Relaxed structures: WRe2O9

The amount of N in WRe2O9 was varied, by putting it in place of one O atom (site 1 of 4) in cells of 24 and 12 atoms. In each cell the atoms and the lattice relaxed.

WRe2O9 (P4/mmm), relaxed in PBE (CP2K):
{"group": "P4/mmm", "cell": {"a": 3.776, "c": 11.33}, "sites": [["O", "1b", 0, 0, 0.5], ["O", "2f", 0, 0.5, 0], ["O", "2g", 0, 0, 0.1689], ["O", "4i", 0, 0.5, 0.3345], ["Re", "2g", 0, 0, 0.3339], ["W", "1a", 0, 0, 0]]}

N substituting for O (site 1 of 4) in WRe2O9 (P4/mmm), 5.56% N, relaxed in r2SCAN (VASP):
24
Lattice="-3.7807 3.7807 0 -3.7807 -3.7807 0 3.7807 0 11.4122" pbc="T T T"
O -3.781 -1.886 0.001
O -5.667 0 0.001
O -1.894 0 0.001
W 0 0 0.008
O -3.781 1.886 0.001
W -3.781 0 0.062
O 0 0 1.908
O -3.781 0 1.951
O -3.781 -1.886 3.807
O -5.667 0 3.807
Re -3.781 0 3.817
O -1.895 0 3.807
Re 0 0 3.843
O -3.781 1.886 3.807
O 0 0 5.647
O -3.781 0 5.696
O 0 -1.905 7.572
Re -3.781 0 7.588
O -1.905 0 7.572
O 1.905 0 7.572
O 0 1.905 7.572
Re 0 0 7.739
O -3.781 0 9.471
N 0 0 9.461

N substituting for O (site 1 of 4) in WRe2O9 (P4/mmm), 5.56% N, relaxed in PBEsol (VASP):
24
Lattice="-3.7825 3.7825 0 -3.7825 -3.7825 0 3.7825 0 11.3971" pbc="T T T"
O -3.783 -1.89 0.006
O -5.672 0 0.006
W -3.783 0 0.031
O -1.893 0 0.006
O -3.783 1.89 0.006
O -3.783 0 1.95
O 0 0 1.92
O -3.783 -1.888 3.804
O -5.67 0 3.804
Re -3.783 0 3.802
O -1.895 0 3.804
Re 0 0 3.826
O -3.783 1.888 3.804
O -3.783 0 5.686
O 0 0 5.654
O 0 -1.906 7.566
Re -3.783 0 7.577
O -1.906 0 7.566
O 1.906 0 7.566
O 0 1.906 7.566
Re 0 0 7.702
O -3.783 0 9.467
N 0 0 9.455
W 3.783 0 11.395

N substituting for O (site 1 of 4) in WRe2O9 (P4/mmm), 5.56% N, relaxed in PBE (CP2K):
24
Lattice="-3.7788 3.7788 0 -3.7788 -3.7788 0 3.7788 0 11.392" pbc="T T T"
O -3.779 -1.888 0.007
O -5.667 0 0.007
W -3.779 0 0.032
O -1.891 0 0.007
W 0 0 -0.001
O -3.779 1.888 0.007
O 0 0 1.926
O -3.779 0 1.957
O -3.779 -1.885 3.804
O -5.664 0 3.804
Re -3.779 0 3.802
O -1.894 0 3.804
Re 0 0 3.825
O -3.779 1.885 3.804
O 0 0 5.641
O -3.779 0 5.682
O 0 -1.905 7.561
Re -3.779 0 7.574
O -1.905 0 7.561
O 1.905 0 7.561
O 0 1.905 7.561
Re 0 0 7.701
N 0 0 9.444
O -3.779 0 9.457

N substituting for O (site 1 of 4) in WRe2O9 (P4/mmm), 11.1% N, relaxed in r2SCAN (VASP) (doubtful):
12
Lattice="3.7563 0 0 0 3.7563 0 0 0 11.9565" pbc="T T T"
W 0 0 0.205
O 0 0 1.989
O 1.878 0 3.899
O 0 1.878 3.899
Re 0 0 4.081
O 0 0 5.799
O 1.878 0 7.894
O 0 1.878 7.894
Re 0 0 8.251
N 0 0 9.929
O 1.878 0 11.939
O 0 1.878 11.939

N substituting for O (site 1 of 4) in WRe2O9 (P4/mmm), 11.1% N, relaxed in PBEsol (VASP):
12
Lattice="3.774 0 0 0 3.774 0 0 0 11.6316" pbc="T T T"
O 1.887 0 0.003
O 0 1.887 0.003
W 0 0 0.119
O 0 0 1.959
O 1.887 0 3.842
O 0 1.887 3.842
Re 0 0 3.942
O 0 0 5.71
O 1.887 0 7.669
O 0 1.887 7.669
Re 0 0 7.935
N 0 0 9.65

N substituting for O (site 1 of 4) in WRe2O9 (P4/mmm), 11.1% N, relaxed in PBE (CP2K):
12
Lattice="3.7556 0 0 0 3.7556 0 0 0 12.0081" pbc="T T T"
W 0 0 0.2
O 0 0 1.987
O 1.878 0 3.903
O 0 1.878 3.903
Re 0 0 4.069
O 0 0 5.791
O 1.878 0 7.956
O 0 1.878 7.956
Re 0 0 8.299
N 0 0 9.982
O 1.878 0 12.003
O 0 1.878 12.003
